Relaxed structures: LaLuO2S

Biaxial strain was applied to LaLuO2S in the (0001) plane. Positive strain is tensile. Indices refer to the conventional cell of the ordered crystal (P3m1). The atoms and the rest of the lattice relaxed, so that the only stress is the imposed one.

LaLuO2S (P3m1), -1.5% biaxial strain in the (0001) plane, relaxed in PBE (VASP) (doubtful):
{"group": "P3m1", "cell": {"a": 3.905, "c": 8.219}, "sites": [["La", "1b", "1/3", "2/3", 0.1818], ["Lu", "1c", "2/3", "1/3", 0.6032], ["O", "1a", 0, 0, 0.1078], ["O", "1c", "2/3", "1/3", 0.3628], ["S", "1b", "1/3", "2/3", 0.7445]]}

LaLuO2S (P3m1), -0.75% biaxial strain in the (0001) plane, relaxed in PBE (VASP) (doubtful):
{"group": "P3m1", "cell": {"a": 3.935, "c": 8.138}, "sites": [["La", "1b", "1/3", "2/3", 0.1804], ["Lu", "1c", "2/3", "1/3", 0.6046], ["O", "1a", 0, 0, 0.1083], ["O", "1c", "2/3", "1/3", 0.3623], ["S", "1b", "1/3", "2/3", 0.7444]]}

LaLuO2S (P3m1), +0.75% biaxial strain in the (0001) plane, relaxed in PBE (VASP) (doubtful):
{"group": "P3m1", "cell": {"a": 3.994, "c": 7.981}, "sites": [["La", "1b", "1/3", "2/3", 0.1779], ["Lu", "1c", "2/3", "1/3", 0.6077], ["O", "1a", 0, 0, 0.1092], ["O", "1c", "2/3", "1/3", 0.3614], ["S", "1b", "1/3", "2/3", 0.7439]]}

LaLuO2S (P3m1), +1.5% biaxial strain in the (0001) plane, relaxed in PBE (VASP) (doubtful):
{"group": "P3m1", "cell": {"a": 4.024, "c": 7.904}, "sites": [["La", "1b", "1/3", "2/3", 0.1768], ["Lu", "1c", "2/3", "1/3", 0.6092], ["O", "1a", 0, 0, 0.1096], ["O", "1c", "2/3", "1/3", 0.361], ["S", "1b", "1/3", "2/3", 0.7434]]}

LaLuO2S (P3m1), +1.5% biaxial strain in the (0001) plane, other dimensions held, relaxed in PBE (VASP) (doubtful):
{"group": "P3m1", "cell": {"a": 4.024, "c": 8.058}, "sites": [["La", "1b", "1/3", "2/3", 0.1803], ["Lu", "1c", "2/3", "1/3", 0.6057], ["O", "1a", 0, 0, 0.1138], ["O", "1c", "2/3", "1/3", 0.3618], ["S", "1b", "1/3", "2/3", 0.7384]]}
